Relaxed structures: TaIr2Cu

Biaxial strain was applied to TaIr2Cu in the (001) plane. Positive strain is tensile. The atoms and the rest of the lattice relaxed, so that the only stress is the imposed one.

TaIr2Cu (I4/mmm), relaxed in BLYP (VASP):
{"group": "I4/mmm", "cell": {"a": 4.12, "c": 7.318}, "sites": [["Cu", "2b", 0, 0, 0.5], ["Ir", "4d", 0, 0.5, 0.25], ["Ta", "2a", 0, 0, 0]]}

TaIr2Cu (I4/mmm), relaxed in r2SCAN+SOC (our DFT code):
{"group": "I4/mmm", "cell": {"a": 3.998, "c": 7.224}, "sites": [["Cu", "2b", 0, 0, 0.5], ["Ir", "4d", 0, 0.5, 0.25], ["Ta", "2a", 0, 0, 0]]}

TaIr2Cu (I4/mmm), relaxed in OFR2 (VASP):
{"group": "I4/mmm", "cell": {"a": 3.986, "c": 7.218}, "sites": [["Cu", "2b", 0, 0, 0.5], ["Ir", "4d", 0, 0.5, 0.25], ["Ta", "2a", 0, 0, 0]]}

TaIr2Cu (I4/mmm), -1.6% biaxial strain in the (001) plane, relaxed in r2SCAN (our DFT code):
{"group": "I4/mmm", "cell": {"a": 3.947, "c": 7.342}, "sites": [["Cu", "2b", 0, 0, 0.5], ["Ir", "4d", 0, 0.5, 0.25], ["Ta", "2a", 0, 0, 0]]}

TaIr2Cu (I4/mmm), -1.6% biaxial strain in the (001) plane, relaxed in PBEsol (our DFT code):
{"group": "I4/mmm", "cell": {"a": 3.9, "c": 7.414}, "sites": [["Cu", "2b", 0, 0, 0.5], ["Ir", "4d", 0, 0.5, 0.25], ["Ta", "2a", 0, 0, 0]]}

TaIr2Cu (I4/mmm), -1.6% biaxial strain in the (001) plane, relaxed in BLYP (VASP):
{"group": "I4/mmm", "cell": {"a": 4.054, "c": 7.479}, "sites": [["Cu", "2b", 0, 0, 0.5], ["Ir", "4d", 0, 0.5, 0.25], ["Ta", "2a", 0, 0, 0]]}

TaIr2Cu (I4/mmm), -1.6% biaxial strain in the (001) plane, relaxed in r2SCAN+SOC (our DFT code):
{"group": "I4/mmm", "cell": {"a": 3.934, "c": 7.381}, "sites": [["Cu", "2b", 0, 0, 0.5], ["Ir", "4d", 0, 0.5, 0.25], ["Ta", "2a", 0, 0, 0]]}

TaIr2Cu (I4/mmm), -1.6% biaxial strain in the (001) plane, relaxed in OFR2 (VASP):
{"group": "I4/mmm", "cell": {"a": 3.922, "c": 7.375}, "sites": [["Cu", "2b", 0, 0, 0.5], ["Ir", "4d", 0, 0.5, 0.25], ["Ta", "2a", 0, 0, 0]]}

TaIr2Cu (I4/mmm), -1.6% biaxial strain in the (001) plane, relaxed in HSE06 (our DFT code):
{"group": "I4/mmm", "cell": {"a": 3.976, "c": 7.213}, "sites": [["Cu", "2b", 0, 0, 0.5], ["Ir", "4d", 0, 0.5, 0.25], ["Ta", "2a", 0, 0, 0]]}

TaIr2Cu (I4/mmm), -0.8% biaxial strain in the (001) plane, relaxed in r2SCAN (our DFT code):
{"group": "I4/mmm", "cell": {"a": 3.98, "c": 7.262}, "sites": [["Cu", "2b", 0, 0, 0.5], ["Ir", "4d", 0, 0.5, 0.25], ["Ta", "2a", 0, 0, 0]]}

TaIr2Cu (I4/mmm), -0.8% biaxial strain in the (001) plane, relaxed in PBEsol (our DFT code):
{"group": "I4/mmm", "cell": {"a": 3.932, "c": 7.338}, "sites": [["Cu", "2b", 0, 0, 0.5], ["Ir", "4d", 0, 0.5, 0.25], ["Ta", "2a", 0, 0, 0]]}

TaIr2Cu (I4/mmm), -0.8% biaxial strain in the (001) plane, relaxed in BLYP (VASP):
{"group": "I4/mmm", "cell": {"a": 4.087, "c": 7.4}, "sites": [["Cu", "2b", 0, 0, 0.5], ["Ir", "4d", 0, 0.5, 0.25], ["Ta", "2a", 0, 0, 0]]}

TaIr2Cu (I4/mmm), -0.8% biaxial strain in the (001) plane, relaxed in r2SCAN+SOC (our DFT code):
{"group": "I4/mmm", "cell": {"a": 3.966, "c": 7.303}, "sites": [["Cu", "2b", 0, 0, 0.5], ["Ir", "4d", 0, 0.5, 0.25], ["Ta", "2a", 0, 0, 0]]}

TaIr2Cu (I4/mmm), -0.8% biaxial strain in the (001) plane, relaxed in OFR2 (VASP):
{"group": "I4/mmm", "cell": {"a": 3.954, "c": 7.298}, "sites": [["Cu", "2b", 0, 0, 0.5], ["Ir", "4d", 0, 0.5, 0.25], ["Ta", "2a", 0, 0, 0]]}

TaIr2Cu (I4/mmm), -0.8% biaxial strain in the (001) plane, relaxed in HSE06 (our DFT code):
{"group": "I4/mmm", "cell": {"a": 4.008, "c": 7.138}, "sites": [["Cu", "2b", 0, 0, 0.5], ["Ir", "4d", 0, 0.5, 0.25], ["Ta", "2a", 0, 0, 0]]}

TaIr2Cu (I4/mmm), +0.8% biaxial strain in the (001) plane, relaxed in r2SCAN (our DFT code):
{"group": "I4/mmm", "cell": {"a": 4.044, "c": 7.101}, "sites": [["Cu", "2b", 0, 0, 0.5], ["Ir", "4d", 0, 0.5, 0.25], ["Ta", "2a", 0, 0, 0]]}

TaIr2Cu (I4/mmm), +0.8% biaxial strain in the (001) plane, relaxed in PBEsol (our DFT code):
{"group": "I4/mmm", "cell": {"a": 3.995, "c": 7.181}, "sites": [["Cu", "2b", 0, 0, 0.5], ["Ir", "4d", 0, 0.5, 0.25], ["Ta", "2a", 0, 0, 0]]}

TaIr2Cu (I4/mmm), +0.8% biaxial strain in the (001) plane, relaxed in BLYP (VASP):
{"group": "I4/mmm", "cell": {"a": 4.153, "c": 7.238}, "sites": [["Cu", "2b", 0, 0, 0.5], ["Ir", "4d", 0, 0.5, 0.25], ["Ta", "2a", 0, 0, 0]]}

TaIr2Cu (I4/mmm), +0.8% biaxial strain in the (001) plane, relaxed in r2SCAN+SOC (our DFT code):
{"group": "I4/mmm", "cell": {"a": 4.03, "c": 7.144}, "sites": [["Cu", "2b", 0, 0, 0.5], ["Ir", "4d", 0, 0.5, 0.25], ["Ta", "2a", 0, 0, 0]]}

TaIr2Cu (I4/mmm), +0.8% biaxial strain in the (001) plane, relaxed in OFR2 (VASP):
{"group": "I4/mmm", "cell": {"a": 4.018, "c": 7.138}, "sites": [["Cu", "2b", 0, 0, 0.5], ["Ir", "4d", 0, 0.5, 0.25], ["Ta", "2a", 0, 0, 0]]}

TaIr2Cu (I4/mmm), +0.8% biaxial strain in the (001) plane, relaxed in HSE06 (our DFT code):
{"group": "I4/mmm", "cell": {"a": 4.073, "c": 6.978}, "sites": [["Cu", "2b", 0, 0, 0.5], ["Ir", "4d", 0, 0.5, 0.25], ["Ta", "2a", 0, 0, 0]]}

TaIr2Cu (I4/mmm), +1.6% biaxial strain in the (001) plane, relaxed in r2SCAN (our DFT code):
{"group": "I4/mmm", "cell": {"a": 4.076, "c": 7.021}, "sites": [["Cu", "2b", 0, 0, 0.5], ["Ir", "4d", 0, 0.5, 0.25], ["Ta", "2a", 0, 0, 0]]}

TaIr2Cu (I4/mmm), +1.6% biaxial strain in the (001) plane, relaxed in PBEsol (our DFT code):
{"group": "I4/mmm", "cell": {"a": 4.027, "c": 7.1}, "sites": [["Cu", "2b", 0, 0, 0.5], ["Ir", "4d", 0, 0.5, 0.25], ["Ta", "2a", 0, 0, 0]]}

TaIr2Cu (I4/mmm), +1.6% biaxial strain in the (001) plane, relaxed in BLYP (VASP):
{"group": "I4/mmm", "cell": {"a": 4.186, "c": 7.161}, "sites": [["Cu", "2b", 0, 0, 0.5], ["Ir", "4d", 0, 0.5, 0.25], ["Ta", "2a", 0, 0, 0]]}

TaIr2Cu (I4/mmm), +1.6% biaxial strain in the (001) plane, relaxed in r2SCAN+SOC (our DFT code):
{"group": "I4/mmm", "cell": {"a": 4.062, "c": 7.062}, "sites": [["Cu", "2b", 0, 0, 0.5], ["Ir", "4d", 0, 0.5, 0.25], ["Ta", "2a", 0, 0, 0]]}

TaIr2Cu (I4/mmm), +1.6% biaxial strain in the (001) plane, relaxed in OFR2 (VASP):
{"group": "I4/mmm", "cell": {"a": 4.05, "c": 7.058}, "sites": [["Cu", "2b", 0, 0, 0.5], ["Ir", "4d", 0, 0.5, 0.25], ["Ta", "2a", 0, 0, 0]]}

TaIr2Cu (I4/mmm), +1.6% biaxial strain in the (001) plane, relaxed in HSE06 (our DFT code):
{"group": "I4/mmm", "cell": {"a": 4.105, "c": 6.894}, "sites": [["Cu", "2b", 0, 0, 0.5], ["Ir", "4d", 0, 0.5, 0.25], ["Ta", "2a", 0, 0, 0]]}

TaIr2Cu (I4/mmm), +1.6% biaxial strain in the (001) plane, other dimensions held, relaxed in r2SCAN (our DFT code):
{"group": "I4/mmm", "cell": {"a": 4.076, "c": 7.181}, "sites": [["Cu", "2b", 0, 0, 0.5], ["Ir", "4d", 0, 0.5, 0.25], ["Ta", "2a", 0, 0, 0]]}

TaIr2Cu (I4/mmm), +1.6% biaxial strain in the (001) plane, other dimensions held, relaxed in PBEsol (our DFT code):
{"group": "I4/mmm", "cell": {"a": 4.027, "c": 7.26}, "sites": [["Cu", "2b", 0, 0, 0.5], ["Ir", "4d", 0, 0.5, 0.25], ["Ta", "2a", 0, 0, 0]]}

TaIr2Cu (I4/mmm), +1.6% biaxial strain in the (001) plane, other dimensions held, relaxed in BLYP (VASP):
{"group": "I4/mmm", "cell": {"a": 4.186, "c": 7.318}, "sites": [["Cu", "2b", 0, 0, 0.5], ["Ir", "4d", 0, 0.5, 0.25], ["Ta", "2a", 0, 0, 0]]}

TaIr2Cu (I4/mmm), +1.6% biaxial strain in the (001) plane, other dimensions held, relaxed in r2SCAN+SOC (our DFT code):
{"group": "I4/mmm", "cell": {"a": 4.062, "c": 7.224}, "sites": [["Cu", "2b", 0, 0, 0.5], ["Ir", "4d", 0, 0.5, 0.25], ["Ta", "2a", 0, 0, 0]]}

TaIr2Cu (I4/mmm), +1.6% biaxial strain in the (001) plane, other dimensions held, relaxed in OFR2 (VASP):
{"group": "I4/mmm", "cell": {"a": 4.05, "c": 7.218}, "sites": [["Cu", "2b", 0, 0, 0.5], ["Ir", "4d", 0, 0.5, 0.25], ["Ta", "2a", 0, 0, 0]]}

TaIr2Cu (I4/mmm), +1.6% biaxial strain in the (001) plane, other dimensions held, relaxed in HSE06 (our DFT code):
{"group": "I4/mmm", "cell": {"a": 4.105, "c": 7.06}, "sites": [["Cu", "2b", 0, 0, 0.5], ["Ir", "4d", 0, 0.5, 0.25], ["Ta", "2a", 0, 0, 0]]}
